Relaxed structures: ZnS

In ZnS, one S atom in 16 was replaced by N, Se or Br. All runs used one cell of 32 atoms, in which the atoms and the lattice relaxed.

ZnS (F-43m), relaxed in r2SCAN+SOC (our DFT code):
{"group": "F-43m", "cell": {"a": 5.389}, "sites": [["S", "4d", 0.25, 0.25, 0.75], ["Zn", "4a", 0, 0, 0]]}

N substituting for S in ZnS (F-43m), 1 in 16, relaxed in r2SCAN+SOC (our DFT code):
{"group": "I-43m", "cell": {"a": 10.659}, "sites": [["N", "2a", 0, 0, 0], ["S", "6b", 0, 0, 0.5], ["S", "24g", 0.0016, 0.2461, 0.7539], ["Zn", "8c", 0.1058, 0.1058, 0.8942], ["Zn", "24g", 0.1256, 0.3729, 0.6271]]}

N substituting for S in ZnS (F-43m), 1 in 16, relaxed in LDA (SIESTA):
{"group": "I-43m", "cell": {"a": 10.548}, "sites": [["N", "2a", 0, 0, 0], ["S", "6b", 0, 0, 0.5], ["S", "24g", 0.0025, 0.2457, 0.7543], ["Zn", "8c", 0.1054, 0.1054, 0.8946], ["Zn", "24g", 0.1258, 0.3729, 0.6271]]}

Se substituting for S in ZnS (F-43m), 1 in 16, relaxed in r2SCAN (our DFT code):
{"group": "I-43m", "cell": {"a": 10.812}, "sites": [["S", "6b", 0, 0, 0.5], ["S", "24g", 0.0001, 0.2513, 0.2513], ["Se", "2a", 0, 0, 0], ["Zn", "8c", 0.1296, 0.1296, 0.8704], ["Zn", "24g", 0.1243, 0.1243, 0.3749]]}

Se substituting for S in ZnS (F-43m), 1 in 16, relaxed in r2SCAN+SOC (our DFT code):
{"group": "I-43m", "cell": {"a": 10.812}, "sites": [["S", "6b", 0, 0, 0.5], ["S", "24g", 0.0001, 0.2513, 0.2513], ["Se", "2a", 0, 0, 0], ["Zn", "8c", 0.1296, 0.1296, 0.8704], ["Zn", "24g", 0.1243, 0.1243, 0.3749]]}

Se substituting for S in ZnS (F-43m), 1 in 16, relaxed in LDA (SIESTA):
{"group": "I-43m", "cell": {"a": 10.7}, "sites": [["S", "6b", 0, 0, 0.5], ["S", "24g", 0.0002, 0.2515, 0.2515], ["Se", "2a", 0, 0, 0], ["Zn", "8c", 0.1302, 0.1302, 0.8698], ["Zn", "24g", 0.1241, 0.1241, 0.3748]]}

Br substituting for S in ZnS (F-43m), 1 in 16, relaxed in r2SCAN (our DFT code):
{"group": "I-43m", "cell": {"a": 10.896}, "sites": [["Br", "2a", 0, 0, 0], ["S", "6b", 0, 0, 0.5], ["S", "24g", 0.0016, 0.2517, 0.2517], ["Zn", "8c", 0.1412, 0.1412, 0.8588], ["Zn", "24g", 0.124, 0.124, 0.3759]]}

Br substituting for S in ZnS (F-43m), 1 in 16, relaxed in r2SCAN+SOC (our DFT code):
{"group": "I-43m", "cell": {"a": 10.895}, "sites": [["Br", "2a", 0, 0, 0], ["S", "6b", 0, 0, 0.5], ["S", "24g", 0.0016, 0.2517, 0.2517], ["Zn", "8c", 0.1414, 0.1414, 0.8586], ["Zn", "24g", 0.124, 0.124, 0.3759]]}

Br substituting for S in ZnS (F-43m), 1 in 16, relaxed in LDA (SIESTA):
{"group": "I-43m", "cell": {"a": 10.781}, "sites": [["Br", "2a", 0, 0, 0], ["S", "6b", 0, 0, 0.5], ["S", "24g", 0.0022, 0.2517, 0.2517], ["Zn", "8c", 0.1394, 0.1394, 0.8606], ["Zn", "24g", 0.1237, 0.3759, 0.6241]]}
